Computed properties of ScZnGaIn (Pmmm)

This crystal was modelled from ScZnGaAl (Pmmm) by replacing Al by In.

Method
The geometry is from r2SCAN (our DFT code, 500 eV cutoff) under symmetry constraints. Values from PBEsol (our DFT code) follow a separate relaxation.

Computing times, on virtual CPUs of a shared AMD EPYC server
Method | k-points | One run
r2SCAN (our DFT code) | 9×9×9 | 37 s on 1 CPU
PBEsol (our DFT code) | 9×9×9 | 24 s on 1 CPU
SCAN (GPAW) | 9×9×9 | not given
mBEEF (VASP) | 9×9×9 | not given
HSE06 (our DFT code) | 7×7×7 | 47 s on 2 CPUs
One run is the wall time to compute the 4-atom cell from scratch, at fixed geometry with those k-points, plus any analysis of its bands, orbitals and charges, which differs between methods.

The plasma energy is the unscreened one, from the bands' slopes on the Fermi surface, which was sampled on a fine grid of its own, and not on the k-mesh. It is not the plasmon's energy, which is shifted by transitions between bands. Among metals that have been measured, Drude fits to optical data mostly come within 10% of such values for simple and noble metals. They are up to about 40% lower for transition metals and their compounds, and lower still for strongly correlated ones. The mean over directions is a root mean square. The product ρλ of resistivity and mean free path follows from the Fermi surface alone, which was sampled on a fine grid of its own, and not on the k-mesh. It assumes one mean free path λ for all electrons, and gives neither ρ nor λ by itself. The smaller it is, the less resistivity a thin film's or wire's surfaces add. As a guide to real films it is rough: among metals that have been measured, fits to resistivity against thickness match it for some, and are larger for most, at times tenfold. The mean over directions is a harmonic one.

Structure
The crystal is orthorhombic (Pmmm). Its primitive cell in fractional coordinates:
a, b, c = 4.123, 4.16, 4.291 Å; α, β, γ = 90°, 90°, 90°
In 0 0.5 0.5
Sc 0 0 0
Zn 0.5 0 0.5
Ga 0.5 0.5 0

Properties
Property | Method and value
Formation energy (eV/atom) | r2SCAN gives −0.434, PBEsol gives −0.424
Volume per atom (Å³) | r2SCAN gives 18.40, PBEsol gives 17.97
Drude plasma energy (mean over directions), in eV | r2SCAN gives 5.67, PBEsol gives 5.51
Resistivity times mean free path, ρλ (mean over directions), in 10⁻¹⁶ Ω m² | r2SCAN gives 14.18, PBEsol gives 14.04

It has no band gap in r2SCAN. It has none in HSE06 either.

Stability
At 0 K, PBEsol in the program GPAW finds no imaginary vibration at the zone centre, though the machine-learned potential MACE-MPA-0 finds a vibration that is very soft or unstable.